Relaxed structures: Ta3Mo3N4

Shear strain was applied to Ta3Mo3N4 between [001] and [110]. The strain is the decrease of the right angle between them, in hundredths of a radian. Only the atoms relaxed in the strained cells.

Ta3Mo3N4 (P4mm), +2.25% shear strain between [001] and [110], relaxed in PBEsol (VASP):
{"group": "Cm", "cell": {"a": 4.272, "b": 4.271, "c": 12.516, "beta": 91.29}, "sites": [["Mo", "2a", 0.0018, 0.5, 0.1478], ["Mo", "2a", 0.4994, 0, 0.4995], ["Mo", "2a", 0.5, 0.5, 0.0042], ["N", "2a", 0.0005, 0, 0.1734], ["N", "2a", 0.0008, 0.5, 0.3229], ["N", "2a", 0.4983, 0, 0.6757], ["N", "2a", 0.4997, 0.5, 0.8264], ["Ta", "2a", 0.0006, 0.5, 0.852], ["Ta", "2a", 0.0013, 0, 0.3514], ["Ta", "2a", 0.4977, 0.5, 0.6466]]}

Ta3Mo3N4 (P4mm), +4.5% shear strain between [001] and [110], relaxed in PBEsol (VASP):
{"group": "Cm", "cell": {"a": 4.272, "b": 4.271, "c": 12.518, "beta": 92.58}, "sites": [["Mo", "2a", 0.0004, 0, 0.9958], ["Mo", "2a", 0.0011, 0.5, 0.5005], ["Mo", "2a", 0.4964, 0, 0.8521], ["N", "2a", 0.0002, 0, 0.1736], ["N", "2a", 0.0027, 0.5, 0.3243], ["N", "2a", 0.4991, 0, 0.6771], ["N", "2a", 0.4993, 0.5, 0.8266], ["Ta", "2a", 0.004, 0, 0.3534], ["Ta", "2a", 0.4982, 0.5, 0.6487], ["Ta", "2a", 0.4985, 0, 0.1479]]}

Ta3Mo3N4 (P4mm), +6.75% shear strain between [001] and [110], relaxed in PBEsol (VASP):
{"group": "Cm", "cell": {"a": 4.274, "b": 4.271, "c": 12.522, "beta": 93.87}, "sites": [["Mo", "2a", 0.0013, 0.5, 0.5005], ["Mo", "2a", 0.0014, 0, 0.9958], ["Mo", "2a", 0.4948, 0, 0.8521], ["N", "2a", 0.0026, 0.5, 0.3244], ["N", "2a", 0.4997, 0.5, 0.1735], ["N", "2a", 0.4999, 0.5, 0.8266], ["N", "2a", 0.5, 0, 0.677], ["Ta", "2a", 0.0044, 0, 0.3534], ["Ta", "2a", 0.4972, 0, 0.1479], ["Ta", "2a", 0.4986, 0.5, 0.6488]]}
